Relaxed structures: PdTeSe

Films of PdTeSe with (010) faces were cut to different thicknesses. Each has the bulk's composition, and bare surfaces. Indices refer to the conventional cell of the ordered crystal (P21/m). On the hexagonal axes of the simpler crystal in which Se and Te aren't told apart, (010) is of the type {11-20}. The in-plane lattice was held at the bulk's, and all atoms relaxed.

PdTeSe (P21/m), relaxed in r2SCAN:
{"group": "P2_1/m", "cell": {"a": 5.116, "b": 3.924, "c": 6.794, "beta": 92.4}, "sites": [["Pd", "2e", 0.0044, 0.75, 0.24], ["Se", "2e", 0.257, 0.25, 0.0939], ["Te", "2e", 0.2646, 0.75, 0.5974]]}

PdTeSe (P21/m), relaxed in PBEsol:
{"group": "P2_1/m", "cell": {"a": 4.908, "b": 3.916, "c": 6.727, "beta": 90.76}, "sites": [["Pd", "2e", 0.0088, 0.75, 0.2383], ["Se", "2e", 0.2671, 0.25, 0.0861], ["Te", "2e", 0.269, 0.75, 0.5932]]}

The (010) surface of PdTeSe (P21/m), 5.9 Å film, relaxed in r2SCAN:
9
Lattice="6.7956 -0.1052 0 -0.1436 5.1133 0 0 0 16.9162" pbc="T T F"
Te 2.806 3.773 6.567
Se 0.395 1.4 6.749
Pd 5.08 4.981 6.801
Pd 1.596 -0.009 8.458
Te 3.824 1.441 8.458
Se 6.213 3.323 8.458
Pd 5.08 4.981 10.115
Se 0.395 1.4 10.167
Te 2.806 3.773 10.349

The (010) surface of PdTeSe (P21/m), 5.9 Å film, relaxed in PBEsol:
9
Lattice="6.7266 0.0006 0 -0.0657 4.9079 0 0 0 16.9162" pbc="T T F"
Te 2.84 3.641 6.541
Se 0.399 1.377 6.744
Pd 5.106 4.859 6.714
Pd 1.582 0.008 8.458
Te 3.815 1.436 8.458
Se 6.202 3.294 8.458
Se 0.399 1.377 10.172
Pd 5.106 4.859 10.202
Te 2.84 3.641 10.375

The (010) surface of PdTeSe (P21/m), 7.8 Å film, relaxed in r2SCAN:
12
Lattice="6.7956 -0.1052 0 -0.1436 5.1133 0 0 0 18.8743" pbc="T T F"
Se 0.742 0.667 6.258
Te 2.562 3.991 6.376
Pd 5.049 4.876 6.742
Te 3.96 1.339 8.424
Pd 1.498 5.075 8.546
Se 6.163 3.507 8.653
Se 0.489 1.501 10.221
Pd 5.154 -0.067 10.328
Te 2.692 3.669 10.45
Pd 1.603 0.132 12.132
Te 4.09 1.017 12.499
Se 5.91 4.341 12.617

The (010) surface of PdTeSe (P21/m), 7.8 Å film, relaxed in PBEsol:
12
Lattice="6.7266 0.0006 0 -0.0657 4.9079 0 0 0 18.8743" pbc="T T F"
Se 0.69 0.702 6.299
Te 2.637 3.756 6.443
Pd 5.074 4.754 6.697
Te 3.903 1.371 8.404
Pd 1.551 4.899 8.539
Se 6.183 3.439 8.649
Se 0.478 1.469 10.225
Pd 5.11 0.009 10.335
Te 2.758 3.537 10.47
Pd 1.587 0.154 12.178
Te 4.024 1.152 12.431
Se 5.971 4.206 12.575

The (010) surface of PdTeSe (P21/m), 9.8 Å film, relaxed in r2SCAN:
15
Lattice="6.7956 -0.1052 0 -0.1436 5.1133 0 0 0 20.8324" pbc="T T F"
Se 0.766 0.902 6.308
Te 2.57 4.213 6.295
Pd 5.065 5.025 6.705
Pd 1.608 -0.013 8.501
Te 4.11 1.468 8.479
Se 5.889 3.467 8.518
Se 0.556 1.214 10.416
Te 2.603 3.751 10.416
Pd 4.974 4.998 10.416
Pd 1.608 -0.013 12.331
Se 5.889 3.467 12.315
Te 4.11 1.468 12.353
Pd 5.065 5.025 14.127
Se 0.766 0.902 14.525
Te 2.57 4.213 14.537

The (010) surface of PdTeSe (P21/m), 9.8 Å film, relaxed in PBEsol:
15
Lattice="6.7266 0.0006 0 -0.0657 4.9079 0 0 0 20.8324" pbc="T T F"
Se 0.682 0.904 6.337
Te 2.694 3.868 6.45
Pd 5.107 4.871 6.728
Pd 1.567 0.057 8.511
Te 3.906 1.439 8.456
Se 6.086 3.518 8.568
Se 0.475 1.371 10.416
Te 2.696 3.622 10.416
Pd 5.016 4.907 10.416
Pd 1.567 0.057 12.322
Se 6.086 3.518 12.264
Te 3.906 1.439 12.376
Pd 5.107 4.871 14.104
Te 2.694 3.868 14.382
Se 0.682 0.904 14.496

The (010) surface of PdTeSe (P21/m), 11.7 Å film, relaxed in r2SCAN:
18
Lattice="6.7956 -0.1052 0 -0.1436 5.1133 0 0 0 22.7905" pbc="T T F"
Se 0.564 0.736 6.397
Te 2.691 3.599 6.589
Pd 5.024 4.806 6.787
Te 3.849 1.322 8.275
Pd 1.454 4.975 8.501
Se 6.116 3.412 8.655
Se 0.453 1.321 10.233
Pd 5.031 4.925 10.384
Te 2.665 3.755 10.514
Te 3.987 1.253 12.276
Pd 1.621 0.083 12.407
Se 6.199 3.688 12.558
Se 0.536 1.596 14.135
Pd 5.198 0.033 14.289
Te 2.803 3.686 14.516
Pd 1.628 0.202 16.003
Te 3.961 1.409 16.201
Se 6.088 4.272 16.393

The (010) surface of PdTeSe (P21/m), 11.7 Å film, relaxed in PBEsol:
18
Lattice="6.7266 0.0006 0 -0.0657 4.9079 0 0 0 22.7905" pbc="T T F"
Se 0.626 0.759 6.372
Te 2.712 3.591 6.538
Pd 5.085 4.725 6.738
Te 3.87 1.361 8.348
Pd 1.522 4.844 8.514
Se 6.137 3.376 8.637
Se 0.477 1.318 10.299
Pd 5.058 4.823 10.384
Te 2.716 3.603 10.48
Te 3.945 1.305 12.31
Pd 1.603 0.086 12.407
Se 6.184 3.59 12.491
Se 0.524 1.533 14.154
Pd 5.138 0.065 14.277
Te 2.791 3.548 14.443
Pd 1.576 0.184 16.052
Te 3.949 1.318 16.253
Se 6.035 4.15 16.418
